Relaxed structures: Hf2TiC3

Films of Hf2TiC3 with (10-10) faces were cut to different thicknesses. Each has the bulk's composition, and bare surfaces. Indices refer to the conventional cell of the ordered crystal (P-3m1). On the cubic axes of the simpler crystal in which Ti and Hf aren't told apart, (10-10) is of the type {211}. The in-plane lattice was held at the bulk's, and all atoms relaxed.

The (10-10) surface of Hf2TiC3 (P-3m1), 5.6 Å film, relaxed in PBE (VASP):
12
Lattice="3.2232 0 0 0 7.8591 0 0 0 17.6523" pbc="T T F"
Hf 0 1.445 6.745
C 0 4.804 6.726
C 1.612 0.194 7.354
Ti 1.612 3.949 7.537
Hf 0 6.479 8.116
C 0 2.586 8.522
C 1.612 5.274 9.13
Hf 1.612 1.38 9.536
Ti 0 3.91 10.115
C 0 7.665 10.298
C 1.612 3.055 10.926
Hf 1.612 6.414 10.907

The (10-10) surface of Hf2TiC3 (P-3m1), 8.4 Å film, relaxed in PBE (VASP):
18
Lattice="3.2232 0 0 0 7.8591 0 0 0 20.4437" pbc="T T F"
Hf 0 1.398 6.667
C 0 4.846 6.758
C 1.612 0.147 7.302
Ti 1.612 3.939 7.613
Hf 0 6.483 8.204
C 0 2.635 8.419
C 1.612 5.186 9.255
Hf 1.612 1.341 9.383
C 0 0 10.222
Ti 0 3.93 10.222
Hf 1.612 6.518 11.061
C 1.612 2.673 11.189
C 0 5.224 12.025
Hf 0 1.376 12.24
Ti 1.612 3.92 12.831
C 1.612 7.712 13.142
C 0 3.013 13.685
Hf 0 6.461 13.777

The (10-10) surface of Hf2TiC3 (P-3m1), 11.2 Å film, relaxed in PBE (VASP):
24
Lattice="3.2232 0 0 0 7.8591 0 0 0 23.235" pbc="T T F"
Hf 0 1.386 6.655
C 0 4.857 6.766
C 1.612 0.149 7.3
Ti 1.612 3.951 7.625
Hf 0 6.484 8.241
C 0 2.632 8.401
C 1.612 5.194 9.267
Hf 1.612 1.348 9.352
C 0 7.838 10.203
Ti 0 3.922 10.295
Hf 1.612 6.521 11.1
C 1.612 2.709 11.164
Hf 0 1.339 12.136
C 0 5.15 12.071
Ti 1.612 3.937 12.94
C 1.612 0.021 13.032
Hf 0 6.511 13.883
C 0 2.665 13.968
C 1.612 5.227 14.834
Hf 1.612 1.375 14.994
Ti 0 3.908 15.61
C 0 7.71 15.935
C 1.612 3.002 16.469
Hf 1.612 6.473 16.58
